Relaxed structures: ThO2

In strained ThO2, one O atom in 16 was replaced by N, F or Cl. All runs used one cell of 24 atoms, in which the atoms and the lattice normal to the strained plane relaxed.

ThO2 (I4/mmm), under -2% of biaxial strain in the (001) plane, relaxed in PBEsol:
{"group": "I4/mmm", "cell": {"a": 3.854, "c": 5.63}, "sites": [["O", "4d", 0, 0.5, 0.25], ["Th", "2a", 0, 0, 0]]}

ThO2 (I4/mmm), under -2% of biaxial strain in the (001) plane, relaxed in r2SCAN+D3(BJ)-ATM:
{"group": "I4/mmm", "cell": {"a": 3.854, "c": 5.687}, "sites": [["O", "4d", 0, 0.5, 0.25], ["Th", "2a", 0, 0, 0]]}

N substituting for O in ThO2 (I4/mmm), under -2% of biaxial strain in the (001) plane, 1 in 16, spin-polarized, relaxed in PBEsol:
{"group": "I-4m2", "cell": {"a": 7.708, "c": 11.306}, "sites": [["N", "2b", 0, 0, 0.5], ["O", "2a", 0, 0, 0], ["O", "2c", 0, 0.5, 0.25], ["O", "2d", 0, 0.5, 0.75], ["O", "4e", 0, 0, 0.2476], ["O", "4f", 0, 0.5, 0.0002], ["O", "8g", 0.25, 0.25, 0], ["O", "8h", 0.2496, 0.2504, 0.75], ["Th", "8i", 0, 0.2496, 0.3741], ["Th", "8i", 0, 0.2505, 0.8753]]}

N substituting for O in ThO2 (I4/mmm), under -2% of biaxial strain in the (001) plane, 1 in 16, spin-polarized, relaxed in r2SCAN+D3(BJ)-ATM:
{"group": "I-4m2", "cell": {"a": 7.708, "c": 11.426}, "sites": [["N", "2b", 0, 0, 0.5], ["O", "2a", 0, 0, 0], ["O", "2c", 0, 0.5, 0.25], ["O", "2d", 0, 0.5, 0.75], ["O", "4e", 0, 0, 0.2474], ["O", "4f", 0, 0.5, 0.0004], ["O", "8g", 0.2498, 0.2498, 0.5], ["O", "8h", 0.2497, 0.2502, 0.75], ["Th", "8i", 0, 0.25, 0.3737], ["Th", "8i", 0, 0.2505, 0.8754]]}

F substituting for O in ThO2 (I4/mmm), under -2% of biaxial strain in the (001) plane, 1 in 16, spin-polarized, relaxed in PBEsol:
{"group": "I-4m2", "cell": {"a": 7.708, "c": 11.312}, "sites": [["F", "2b", 0, 0, 0.5], ["O", "2a", 0, 0, 0], ["O", "2c", 0, 0.5, 0.25], ["O", "2d", 0, 0.5, 0.75], ["O", "4e", 0, 0, 0.2564], ["O", "4f", 0, 0.5, 0.5007], ["O", "8g", 0.2429, 0.2429, 0.5], ["O", "8h", 0.2493, 0.2507, 0.75], ["Th", "8i", 0, 0.2493, 0.8754], ["Th", "8i", 0, 0.2572, 0.3714]]}

F substituting for O in ThO2 (I4/mmm), under -2% of biaxial strain in the (001) plane, 1 in 16, spin-polarized, relaxed in r2SCAN+D3(BJ)-ATM:
{"group": "I-4m2", "cell": {"a": 7.708, "c": 11.431}, "sites": [["F", "2b", 0, 0, 0.5], ["O", "2a", 0, 0, 0], ["O", "2c", 0, 0.5, 0.25], ["O", "2d", 0, 0.5, 0.75], ["O", "4e", 0, 0, 0.2567], ["O", "4f", 0, 0.5, 0.501], ["O", "8g", 0.2426, 0.2426, 0.5], ["O", "8h", 0.2493, 0.2507, 0.75], ["Th", "8i", 0, 0.2494, 0.8753], ["Th", "8i", 0, 0.2571, 0.3714]]}

Cl substituting for O in ThO2 (I4/mmm), under -2% of biaxial strain in the (001) plane, 1 in 16, spin-polarized, relaxed in PBEsol:
{"group": "I-4m2", "cell": {"a": 7.708, "c": 11.528}, "sites": [["Cl", "2b", 0, 0, 0.5], ["O", "2a", 0, 0, 0], ["O", "2c", 0, 0.5, 0.25], ["O", "2d", 0, 0.5, 0.75], ["O", "4e", 0, 0, 0.2524], ["O", "4f", 0, 0.5, 0.0016], ["O", "8g", 0.2481, 0.2481, 0.5], ["O", "8h", 0.2486, 0.2514, 0.25], ["Th", "8i", 0, 0.2485, 0.8765], ["Th", "8i", 0, 0.2654, 0.3667]]}

Cl substituting for O in ThO2 (I4/mmm), under -2% of biaxial strain in the (001) plane, 1 in 16, spin-polarized, relaxed in r2SCAN+D3(BJ)-ATM:
{"group": "I-4m2", "cell": {"a": 7.708, "c": 11.654}, "sites": [["Cl", "2b", 0, 0, 0.5], ["O", "2a", 0, 0, 0], ["O", "2c", 0, 0.5, 0.25], ["O", "2d", 0, 0.5, 0.75], ["O", "4e", 0, 0, 0.2523], ["O", "4f", 0, 0.5, 0.0016], ["O", "8g", 0.2484, 0.2484, 0.5], ["O", "8h", 0.2485, 0.2515, 0.25], ["Th", "8i", 0, 0.2486, 0.8767], ["Th", "8i", 0, 0.2655, 0.3664]]}
